CdHg2Zn3S6 (Cm)

This crystal was derived from CdHg2Zn3Te6 (Cm; itself made from ZnTe by substitution) by replacing Te by S.

How was it computed?
PBEsol: plane-wave DFT (VASP), gave the structure
SevenNet-l3i5+D3(BJ): machine-learned potential, relaxed for itself

Computing times, on virtual CPUs of a shared server
Method | k-points | One run
PBEsol (VASP) | 7×4×7 | 4.1 min on 4 CPUs
SevenNet-l3i5+D3(BJ) | n/a | 1 s on 1 CPU
One run is the wall time to compute the 12-atom cell from scratch, at fixed geometry with those k-points, plus any analysis of its bands, orbitals and charges, which differs between methods.

Spin-orbit coupling is left out of the properties listed below, though the crystal holds Hg. The formation energy's elemental references include the S8 molecule.

Where are the atoms?
data_CdHg2Zn3S6
_symmetry_space_group_name_H-M 'Cm'
_symmetry_Int_Tables_number 8
_cell_length_a 20.806
_cell_length_b 3.939
_cell_length_c 6.47
_cell_angle_alpha 90
_cell_angle_beta 90.07
_cell_angle_gamma 90
loop_
_atom_site_label
_atom_site_fract_x
_atom_site_fract_y
_atom_site_fract_z
Zn1 0.4511 0 0.4966
Zn2 0.556 0 0.9969
Zn3 0.1043 0 0.4981
Cd1 0.2148 0 0.9987
S1 0.8975 0 0.397
S2 0.454 0 0.8561
S3 0.2106 0 0.3865
S4 0.7796 0 0.8897
S5 0.5558 0 0.363
S6 0.102 0 0.8622
Hg1 0.8949 0 0.0068
Hg2 0.7793 0 0.4982

Zn has 4 S at 2.31 to 2.38 Å; Cd has 4 S at 2.49 to 2.51 Å; Hg has 4 S at 2.52 to 2.54 Å.

What does the calculation predict?
Property | PBEsol | SevenNet-l3i5+D3(BJ)
Band gap (eV) | 0.71 | n/a
Formation energy (eV/atom) | −0.543 | −0.595
Volume per atom (Å³) | 22.09 | 22.48
Bulk modulus (GPa) | n/a | 64
Harmonic-mean electron mass (m_e) | 0.101 | n/a
Harmonic-mean hole mass (m_e) | 0.27 | n/a

In PBEsol the gap is direct; the valence edge is mainly S p; the conduction edge is mainly S s, Hg s and Zn s.

What is known of its stability?
At 0 K, SevenNet-l3i5+D3(BJ) finds no imaginary vibration in a supercell of 48 atoms.